Relaxed structures: SrPbHf2O6

In SrPbHf2O6, every Pb atom was replaced by Sn or Ba. Each began in the structure of SrPbHf2O6, and the atoms and the lattice relaxed within its symmetry.

SrBaHf2O6 (P4/mmm), held on the lattice of SrPbHf2O6, relaxed in PBEsol (VASP):
{"group": "P4/mmm", "cell": {"a": 4.1, "c": 8.205}, "sites": [["Ba", "1b", 0, 0, 0.5], ["Hf", "2h", 0.5, 0.5, 0.2468], ["O", "1c", 0.5, 0.5, 0], ["O", "1d", 0.5, 0.5, 0.5], ["O", "4i", 0, 0.5, 0.2432], ["Sr", "1a", 0, 0, 0]]}
